Relaxed structures: In3Ga2P3As2

Films of In3Ga2P3As2 with (11-20) faces were cut to different thicknesses. Each has the bulk's composition, and bare surfaces. Indices refer to the conventional cell of the ordered crystal (R3m). The in-plane lattice was held at the bulk's, and all atoms relaxed.

In3Ga2P3As2 (R3m), relaxed in PBEsol (VASP):
{"group": "R3m", "cell": {"a": 4.093, "c": 50.276}, "sites": [["As", "3a", 0, 0, 0.2541], ["As", "3a", 0, 0, 0.8484], ["Ga", "3a", 0, 0, 0.3986], ["Ga", "3a", 0, 0, 0.6031], ["In", "3a", 0, 0, 0.0008], ["In", "3a", 0, 0, 0.2019], ["In", "3a", 0, 0, 0.7963], ["P", "3a", 0, 0, 0.0515], ["P", "3a", 0, 0, 0.4454], ["P", "3a", 0, 0, 0.6498]]}

The (11-20) surface of In3Ga2P3As2 (R3m), 4.1 Å film, relaxed in PBEsol (VASP):
20
Lattice="16.9245 0.0001 0 -0.9897 7.0194 0 0 0 15.0465" pbc="T T F"
As 7.164 4.415 6.057
P 0.24 5.774 6.249
P 11.236 0.364 6.25
As 3.986 1.465 6.284
P 13.998 2.98 6.499
Ga 13.271 0.887 7.232
In 6.3 2.244 7.244
In 9.414 5.188 7.155
Ga 2.266 6.351 7.228
In 16.278 3.674 7.295
In 16.773 0.165 7.751
Ga 2.761 2.841 7.819
Ga 12.776 4.397 7.815
In 5.805 5.754 7.803
In 9.909 1.678 7.891
P 13.503 6.49 8.547
P 0.735 2.264 8.798
P 10.741 3.873 8.796
As 3.491 4.974 8.762
As 7.659 0.906 8.99

The (11-20) surface of In3Ga2P3As2 (R3m), 6.1 Å film, relaxed in PBEsol (VASP):
30
Lattice="16.9245 0.0001 0 -0.9897 7.0194 0 0 0 17.0929" pbc="T T F"
As 6.983 4.649 6.095
P 11.197 0.436 6.246
As 3.756 1.693 6.312
P 0.031 5.999 6.256
P 13.828 3.105 6.451
In 6.28 2.233 6.766
In 16.25 3.664 6.847
In 9.466 5.107 6.785
Ga 2.208 6.42 6.933
Ga 13.343 0.874 6.989
As 7.699 0.915 8.546
In 10.331 1.272 8.546
P 0.67 2.326 8.546
Ga 3.039 2.561 8.546
P 10.748 3.791 8.546
Ga 13.115 4.062 8.546
As 3.472 5.041 8.546
In 6.139 5.364 8.546
P 13.507 6.496 8.546
In -0.863 6.858 8.546
Ga 13.343 0.874 10.104
In 16.25 3.664 10.246
Ga 2.208 6.42 10.16
In 6.28 2.233 10.327
In 9.466 5.107 10.308
P 13.828 3.105 10.642
P 11.197 0.436 10.847
As 3.756 1.693 10.781
P 0.031 5.999 10.836
As 6.983 4.649 10.998

The (11-20) surface of In3Ga2P3As2 (R3m), 8.2 Å film, relaxed in PBEsol (VASP):
40
Lattice="16.9245 0.0001 0 -0.9897 7.0194 0 0 0 19.1394" pbc="T T F"
As 7.03 4.623 5.975
P 11.206 0.441 6.216
P 0.036 5.974 6.218
As 3.725 1.692 6.317
P 13.838 3.102 6.537
In 6.218 2.307 6.864
In 9.435 5.16 6.889
In 16.234 3.705 7.014
Ga 2.162 6.445 7.026
Ga 13.29 0.897 7.124
In 6.051 5.476 8.284
In 10.205 1.37 8.372
In -0.936 6.92 8.386
Ga 2.982 2.641 8.471
Ga 13.057 4.134 8.522
As 7.609 0.984 8.606
P 0.639 2.352 8.645
P 10.709 3.846 8.617
As 3.44 5.091 8.592
P 13.461 6.543 8.621
P 11.203 0.336 10.522
As 3.934 1.581 10.548
P 13.956 3.033 10.518
As 7.114 4.494 10.534
P 0.144 5.862 10.494
Ga 13.552 0.625 10.617
Ga 2.487 6.15 10.668
In -0.441 3.411 10.754
In 9.71 4.879 10.767
In 6.545 1.966 10.855
Ga 12.795 4.406 12.016
In 16.729 0.196 12.125
Ga 2.657 2.936 12.114
In 9.93 1.65 12.25
In 5.723 5.816 12.275
P 13.344 6.612 12.602
As 3.23 5.202 12.823
P 0.531 2.464 12.921
P 10.711 3.951 12.923
As 7.524 1.113 13.164
